Relaxed structures: Pd25Ge9

In Pd25Ge9, one Pd atom in 25 (next to 3 Ge and 9 Pd) was replaced by Pt or Au. All runs used one cell of 34 atoms, in which the atoms and the lattice relaxed.

Pd25Ge9 (P-3), relaxed in r2SCAN:
{"group": "P-3", "cell": {"a": 7.408, "c": 10.642}, "sites": [["Ge", "1b", 0, 0, 0.5], ["Ge", "2d", "1/3", "2/3", 0.4799], ["Ge", "6g", 0.0074, 0.6646, 0.1784], ["Pd", "1a", 0, 0, 0], ["Pd", "2c", 0, 0, 0.2509], ["Pd", "2d", "1/3", "2/3", 0.1073], ["Pd", "2d", "1/3", "2/3", 0.7429], ["Pd", "6g", 0.0705, 0.3437, 0.5802], ["Pd", "6g", 0.0727, 0.6928, 0.9313], ["Pd", "6g", 0.0922, 0.4183, 0.3139]]}

Pd25Ge9 (P-3), relaxed in PBEsol:
{"group": "P-3", "cell": {"a": 7.354, "c": 10.567}, "sites": [["Ge", "1b", 0, 0, 0.5], ["Ge", "2d", "1/3", "2/3", 0.4777], ["Ge", "6g", 0.0075, 0.6657, 0.1784], ["Pd", "1a", 0, 0, 0], ["Pd", "2c", 0, 0, 0.2515], ["Pd", "2d", "1/3", "2/3", 0.1089], ["Pd", "2d", "1/3", "2/3", 0.742], ["Pd", "6g", 0.0672, 0.3443, 0.5791], ["Pd", "6g", 0.0731, 0.6923, 0.932], ["Pd", "6g", 0.0876, 0.4138, 0.3135]]}

Pd25Ge9 (P-3), relaxed in r2SCAN+D3(BJ):
{"group": "P-3", "cell": {"a": 7.363, "c": 10.579}, "sites": [["Ge", "1b", 0, 0, 0.5], ["Ge", "2d", "1/3", "2/3", 0.4791], ["Ge", "6g", 0.0075, 0.6656, 0.1782], ["Pd", "1a", 0, 0, 0], ["Pd", "2c", 0, 0, 0.2513], ["Pd", "2d", "1/3", "2/3", 0.1076], ["Pd", "2d", "1/3", "2/3", 0.7429], ["Pd", "6g", 0.0691, 0.3441, 0.5798], ["Pd", "6g", 0.0722, 0.6922, 0.9314], ["Pd", "6g", 0.0904, 0.4167, 0.3137]]}

Pt substituting for Pd (next to 3 Ge and 9 Pd) in Pd25Ge9 (P-3), 1 in 25, relaxed in r2SCAN:
{"group": "P3", "cell": {"a": 7.398, "c": 10.69}, "sites": [["Ge", "1a", 0, 0, 0.4981], ["Ge", "1b", "1/3", "2/3", 0.4792], ["Ge", "1c", "2/3", "1/3", 0.5218], ["Ge", "3d", 0.008, 0.6634, 0.1798], ["Ge", "3d", 0.3414, 0.008, 0.821], ["Pd", "1a", 0, 0, 0.2476], ["Pd", "1a", 0, 0, 0.7462], ["Pd", "1a", 0, 0, 0.9951], ["Pd", "1b", "1/3", "2/3", 0.74], ["Pd", "1c", "2/3", "1/3", 0.2578], ["Pd", "1c", "2/3", "1/3", 0.8922], ["Pd", "3d", 0.069, 0.3435, 0.5796], ["Pd", "3d", 0.0778, 0.6909, 0.9313], ["Pd", "3d", 0.0885, 0.4141, 0.3153], ["Pd", "3d", 0.3444, 0.2748, 0.4207], ["Pd", "3d", 0.3792, 0.0762, 0.0687], ["Pd", "3d", 0.4176, 0.3263, 0.6872], ["Pt", "1b", "1/3", "2/3", 0.1114]]}

Pt substituting for Pd (next to 3 Ge and 9 Pd) in Pd25Ge9 (P-3), 1 in 25, relaxed in PBEsol:
{"group": "P3", "cell": {"a": 7.349, "c": 10.601}, "sites": [["Ge", "1a", 0, 0, 0.4983], ["Ge", "1b", "1/3", "2/3", 0.4767], ["Ge", "1c", "2/3", "1/3", 0.5239], ["Ge", "3d", 0.007, 0.6647, 0.1799], ["Ge", "3d", 0.3405, 0.0078, 0.821], ["Pd", "1a", 0, 0, 0.2489], ["Pd", "1a", 0, 0, 0.7459], ["Pd", "1a", 0, 0, 0.9961], ["Pd", "1b", "1/3", "2/3", 0.7397], ["Pd", "1c", "2/3", "1/3", 0.2588], ["Pd", "1c", "2/3", "1/3", 0.8903], ["Pd", "3d", 0.0657, 0.3443, 0.5785], ["Pd", "3d", 0.0773, 0.6908, 0.9321], ["Pd", "3d", 0.0839, 0.4096, 0.3144], ["Pd", "3d", 0.345, 0.2791, 0.422], ["Pd", "3d", 0.3808, 0.0762, 0.0677], ["Pd", "3d", 0.4128, 0.3263, 0.6874], ["Pt", "1b", "1/3", "2/3", 0.1124]]}

Pt substituting for Pd (next to 3 Ge and 9 Pd) in Pd25Ge9 (P-3), 1 in 25, relaxed in r2SCAN+D3(BJ):
{"group": "P3", "cell": {"a": 7.355, "c": 10.622}, "sites": [["Ge", "1a", 0, 0, 0.498], ["Ge", "1b", "1/3", "2/3", 0.4781], ["Ge", "1c", "2/3", "1/3", 0.5227], ["Ge", "3d", 0.0077, 0.6642, 0.1797], ["Ge", "3d", 0.3404, 0.0079, 0.8212], ["Pd", "1a", 0, 0, 0.248], ["Pd", "1a", 0, 0, 0.7456], ["Pd", "1a", 0, 0, 0.9951], ["Pd", "1b", "1/3", "2/3", 0.74], ["Pd", "1c", "2/3", "1/3", 0.258], ["Pd", "1c", "2/3", "1/3", 0.8917], ["Pd", "3d", 0.0674, 0.344, 0.5791], ["Pd", "3d", 0.0772, 0.6903, 0.9315], ["Pd", "3d", 0.0862, 0.4119, 0.315], ["Pd", "3d", 0.3449, 0.2772, 0.4214], ["Pd", "3d", 0.3796, 0.0759, 0.0684], ["Pd", "3d", 0.4157, 0.3265, 0.6874], ["Pt", "1b", "1/3", "2/3", 0.1118]]}

Au substituting for Pd (next to 3 Ge and 9 Pd) in Pd25Ge9 (P-3), 1 in 25, relaxed in r2SCAN:
{"group": "P3", "cell": {"a": 7.417, "c": 10.684}, "sites": [["Au", "1b", "1/3", "2/3", 0.098], ["Ge", "1a", 0, 0, 0.5067], ["Ge", "1b", "1/3", "2/3", 0.4765], ["Ge", "1c", "2/3", "1/3", 0.5217], ["Ge", "3d", 0.3326, 0.3266, 0.1816], ["Ge", "3d", 0.3459, 0.0076, 0.8191], ["Pd", "1a", 0, 0, 0.0163], ["Pd", "1a", 0, 0, 0.2633], ["Pd", "1a", 0, 0, 0.7575], ["Pd", "1b", "1/3", "2/3", 0.7435], ["Pd", "1c", "2/3", "1/3", 0.2612], ["Pd", "1c", "2/3", "1/3", 0.8857], ["Pd", "3d", 0.0698, 0.7013, 0.9288], ["Pd", "3d", 0.0699, 0.346, 0.579], ["Pd", "3d", 0.0951, 0.4209, 0.3091], ["Pd", "3d", 0.344, 0.2753, 0.4224], ["Pd", "3d", 0.3947, 0.0766, 0.0647], ["Pd", "3d", 0.4142, 0.3248, 0.6851]]}

Au substituting for Pd (next to 3 Ge and 9 Pd) in Pd25Ge9 (P-3), 1 in 25, relaxed in PBEsol:
{"group": "P3", "cell": {"a": 7.361, "c": 10.611}, "sites": [["Au", "1b", "1/3", "2/3", 0.0989], ["Ge", "1a", 0, 0, 0.5096], ["Ge", "1b", "1/3", "2/3", 0.4736], ["Ge", "1c", "2/3", "1/3", 0.524], ["Ge", "3d", 0.3299, 0.3244, 0.181], ["Ge", "3d", 0.3457, 0.007, 0.8187], ["Pd", "1a", 0, 0, 0.0199], ["Pd", "1a", 0, 0, 0.2675], ["Pd", "1a", 0, 0, 0.7597], ["Pd", "1b", "1/3", "2/3", 0.7429], ["Pd", "1c", "2/3", "1/3", 0.2624], ["Pd", "1c", "2/3", "1/3", 0.8823], ["Pd", "3d", 0.0656, 0.3477, 0.5771], ["Pd", "3d", 0.0697, 0.702, 0.9295], ["Pd", "3d", 0.0905, 0.4171, 0.3078], ["Pd", "3d", 0.3443, 0.2798, 0.4235], ["Pd", "3d", 0.398, 0.0783, 0.0634], ["Pd", "3d", 0.4075, 0.3239, 0.6854]]}

Au substituting for Pd (next to 3 Ge and 9 Pd) in Pd25Ge9 (P-3), 1 in 25, relaxed in r2SCAN+D3(BJ):
{"group": "P3", "cell": {"a": 7.372, "c": 10.62}, "sites": [["Au", "1b", "1/3", "2/3", 0.0984], ["Ge", "1a", 0, 0, 0.5075], ["Ge", "1b", "1/3", "2/3", 0.4756], ["Ge", "1c", "2/3", "1/3", 0.5225], ["Ge", "3d", 0.3312, 0.3259, 0.1811], ["Ge", "3d", 0.3452, 0.0074, 0.8193], ["Pd", "1a", 0, 0, 0.0171], ["Pd", "1a", 0, 0, 0.2645], ["Pd", "1a", 0, 0, 0.7577], ["Pd", "1b", "1/3", "2/3", 0.7436], ["Pd", "1c", "2/3", "1/3", 0.2613], ["Pd", "1c", "2/3", "1/3", 0.8849], ["Pd", "3d", 0.0681, 0.3466, 0.5784], ["Pd", "3d", 0.0691, 0.7008, 0.929], ["Pd", "3d", 0.093, 0.4193, 0.3089], ["Pd", "3d", 0.3443, 0.2774, 0.4227], ["Pd", "3d", 0.3952, 0.0765, 0.0645], ["Pd", "3d", 0.4119, 0.3247, 0.6852]]}
